Relaxed structures: CoZn

In CoZn, the spins of the Co atoms were started parallel, alternating in sign from one plane of Co to the next, or absent. The atoms, the lattice and the sizes of the moments relaxed in each state.

CoZn (P6/mmm), spins alternating (0001) planes, relaxed in PBE (VASP):
{"group": "P6/mmm", "cell": {"a": 4.89, "c": 4.219}, "sites": [["Co", "3f", 0, 0.5, 0], ["Zn", "1a", 0, 0, 0], ["Zn", "2d", "1/3", "2/3", 0.5]]}

CoZn (P6/mmm), no spin, relaxed in PBE (VASP):
{"group": "P6/mmm", "cell": {"a": 4.859, "c": 4.164}, "sites": [["Co", "3f", 0, 0.5, 0], ["Zn", "1a", 0, 0, 0], ["Zn", "2d", "1/3", "2/3", 0.5]]}
